Trigonal TaPt4SSe9 from first principles

TaPt4SSe9 was modelled from VPt4SSe9 (P3m1; itself made from PtSe2 by substitution) by replacing V by Nb, then replacing Nb by Ta.

Method
VASP relaxed the cell in r2SCAN+rVV10, with PBE PAW potentials (S, Se, Ta_pv, Pt), a 450 eV cutoff, Gaussian smearing of 0.1 eV. That geometry also served for the hybrid HSE06 (VASP). A copy was also relaxed with rev-vdW-DF2 (VASP).

Computing times, on virtual CPUs of a shared Intel Xeon server
Method | k-points | One run
r2SCAN+rVV10 (VASP) | 9×9×1 | 2.9 min on 16 CPUs
rev-vdW-DF2 (VASP) | 9×9×1 | 3 min on 8 CPUs
TASK (VASP) | 9×9×1 | 2.3 min on 6 CPUs
HSE06 (VASP) | 8×8×1 | 13 min on 16 CPUs
One run is the wall time to compute the 15-atom cell from scratch, at fixed geometry with those k-points, plus any analysis of its bands, orbitals and charges, which differs between methods. HSE06 (VASP) takes its exact exchange from every second k-point along each axis.

The formation energy's elemental references include the S8 molecule. HSE06 tends to make a metal's bands too wide and its moments too large, so a GGA is often nearer to measurement. The density of states is a broadened average over interpolated bands, and can be 20% or more from the value at the Fermi level itself.

Structure
The crystal is trigonal (P3m1). Its primitive cell in fractional coordinates:
a, b, c = 3.668, 3.668, 28.102 Å; α, β, γ = 90°, 90°, 120°
S 0 0 0.1467
Ta 0.3333 0.6667 0.1953
Se 0.6667 0.3333 0.0432
Se 0 0 0.3577
Se 0.6667 0.3333 0.2515
Se 0 0 0.5547
Se 0.6667 0.3333 0.4528
Se 0 0 0.7514
Se 0.6667 0.3333 0.6498
Se 0 0 0.9482
Se 0.6667 0.3333 0.8466
Pt 0.3333 0.6667 0.9956
Pt 0.3333 0.6667 0.4053
Pt 0.3333 0.6667 0.6022
Pt 0.3333 0.6667 0.799

Properties
Formation energy (eV/atom): r2SCAN+rVV10 gives −0.547, rev-vdW-DF2 gives −0.461
Volume per atom (Å³): r2SCAN+rVV10 gives 21.82, rev-vdW-DF2 gives 21.17
Density of states within 0.4 eV of E_F (states/eV per atom): r2SCAN+rVV10 gives 0.21, HSE06 gives 0.12, rev-vdW-DF2 gives 0.34

It has no band gap in r2SCAN+rVV10, and the states at the Fermi level are mainly Ta d and Se p. It has none in HSE06 either. The tight-binding model GFN1-xTB has no result, as its cell changes shape by over a third as it relaxes.